Relaxed structures: Ni3Se4

Biaxial strain was applied to Ni3Se4 in the (010) plane. Positive strain is tensile. The atoms and the rest of the lattice relaxed, so that the only stress is the imposed one.

Ni3Se4 (C2/m), +1.5% biaxial strain in the (010) plane, relaxed in PBE (VASP):
{"group": "C2/m", "cell": {"a": 12.164, "b": 3.63, "c": 6.303, "beta": 120.43}, "sites": [["Ni", "2a", 0, 0, 0], ["Ni", "4i", 0.2413, 0.5, 0.7212], ["Se", "4i", 0.1204, 0, 0.4562], ["Se", "4i", 0.1358, 0.5, 0.9761]]}

Ni3Se4 (C2/m), +3% biaxial strain in the (010) plane, relaxed in PBE (VASP):
{"group": "C2/m", "cell": {"a": 12.344, "b": 3.583, "c": 6.396, "beta": 120.43}, "sites": [["Ni", "2a", 0, 0, 0], ["Ni", "4i", 0.2421, 0.5, 0.7211], ["Se", "4i", 0.1218, 0, 0.455], ["Se", "4i", 0.1361, 0.5, 0.976]]}

Ni3Se4 (C2/m), +4.5% biaxial strain in the (010) plane, relaxed in PBE (VASP):
{"group": "C2/m", "cell": {"a": 12.523, "b": 3.538, "c": 6.489, "beta": 120.43}, "sites": [["Ni", "2a", 0, 0, 0], ["Ni", "4i", 0.2433, 0.5, 0.7209], ["Se", "4i", 0.1235, 0, 0.4545], ["Se", "4i", 0.1362, 0.5, 0.976]]}

Ni3Se4 (C2/m), +4.5% biaxial strain in the (010) plane, other dimensions held, relaxed in PBE (VASP):
{"group": "C2/m", "cell": {"a": 12.523, "b": 3.678, "c": 6.489, "beta": 120.43}, "sites": [["Ni", "2a", 0, 0, 0], ["Ni", "4i", 0.2423, 0.5, 0.7225], ["Se", "4i", 0.1273, 0, 0.4561], ["Se", "4i", 0.1367, 0.5, 0.9784]]}
